Relaxed structures: TiNbGe2

Films of TiNbGe2 with (010) faces were cut to different thicknesses. Each has the bulk's composition, and bare surfaces. Indices refer to the conventional cell of the ordered crystal (Cmmm). The in-plane lattice was held at the bulk's, and all atoms relaxed.

The (010) surface of TiNbGe2 (Cmmm), 4.7 Å film, relaxed in PBEsol (GPAW):
8
Lattice="3.5987 0 0 0 7.5947 0 0 0 15.348" pbc="T T F"
Ge 0 1.857 6.513
Ge 0 5.738 6.513
Ti 1.799 0 6.634
Nb 1.799 3.797 6.655
Ti 0 0 8.714
Nb 0 3.797 8.693
Ge 1.799 1.857 8.835
Ge 1.799 5.738 8.835
